Relaxed structures: MoVS2Se2

Biaxial strain was applied to MoVS2Se2 in the (0001) plane. Positive strain is tensile. The atoms and the rest of the lattice relaxed, so that the only stress is the imposed one.

MoVS2Se2 (P3m1), -3% biaxial strain in the (0001) plane, spin-polarized, relaxed in PBE+D3(BJ) (GPAW):
{"group": "P3m1", "cell": {"a": 3.118, "c": 12.302}, "sites": [["Mo", "1c", "2/3", "1/3", 0.753], ["S", "1a", 0, 0, 0.88], ["S", "1c", "2/3", "1/3", 0.3765], ["Se", "1a", 0, 0, 0.6111], ["Se", "1c", "2/3", "1/3", 0.1212], ["V", "1a", 0, 0, 0.2583]]}

MoVS2Se2 (P3m1), -1.5% biaxial strain in the (0001) plane, spin-polarized, relaxed in PBE+D3(BJ) (GPAW):
{"group": "P3m1", "cell": {"a": 3.166, "c": 12.213}, "sites": [["Mo", "1c", "2/3", "1/3", 0.7534], ["S", "1a", 0, 0, 0.8798], ["S", "1c", "2/3", "1/3", 0.3757], ["Se", "1a", 0, 0, 0.612], ["Se", "1c", "2/3", "1/3", 0.1212], ["V", "1a", 0, 0, 0.2579]]}

MoVS2Se2 (P3m1), +1.5% biaxial strain in the (0001) plane, spin-polarized, relaxed in PBE+D3(BJ) (GPAW):
{"group": "P3m1", "cell": {"a": 3.262, "c": 12.051}, "sites": [["Mo", "1c", "2/3", "1/3", 0.754], ["S", "1a", 0, 0, 0.8792], ["S", "1c", "2/3", "1/3", 0.3744], ["Se", "1a", 0, 0, 0.6135], ["Se", "1c", "2/3", "1/3", 0.1213], ["V", "1a", 0, 0, 0.2575]]}

MoVS2Se2 (P3m1), +3% biaxial strain in the (0001) plane, spin-polarized, relaxed in PBE+D3(BJ) (GPAW):
{"group": "P3m1", "cell": {"a": 3.311, "c": 11.977}, "sites": [["Mo", "1c", "2/3", "1/3", 0.7543], ["S", "1a", 0, 0, 0.8788], ["S", "1c", "2/3", "1/3", 0.3739], ["Se", "1a", 0, 0, 0.6141], ["Se", "1c", "2/3", "1/3", 0.1215], ["V", "1a", 0, 0, 0.2574]]}

MoVS2Se2 (P3m1), +3% biaxial strain in the (0001) plane, other dimensions held, spin-polarized, relaxed in PBE+D3(BJ) (GPAW):
{"group": "P3m1", "cell": {"a": 3.311, "c": 12.131}, "sites": [["Mo", "1c", "2/3", "1/3", 0.7539], ["S", "1a", 0, 0, 0.8771], ["S", "1c", "2/3", "1/3", 0.3729], ["Se", "1a", 0, 0, 0.6154], ["Se", "1c", "2/3", "1/3", 0.123], ["V", "1a", 0, 0, 0.2577]]}
